Relaxed structures: HoN

In HoN, every Ho atom was replaced by Y, La or Lu. Each began in the structure of HoN, and the atoms and the lattice relaxed within its symmetry.

LuN (Fm-3m), relaxed in PBEsol (VASP):
{"group": "Fm-3m", "cell": {"a": 4.698}, "sites": [["Lu", "4a", 0, 0, 0], ["N", "4b", 0, 0, 0.5]]}

LaN (Fm-3m), held on the lattice of HoN, relaxed in PBEsol (VASP):
{"group": "Fm-3m", "cell": {"a": 4.814}, "sites": [["La", "4a", 0, 0, 0], ["N", "4b", 0, 0, 0.5]]}
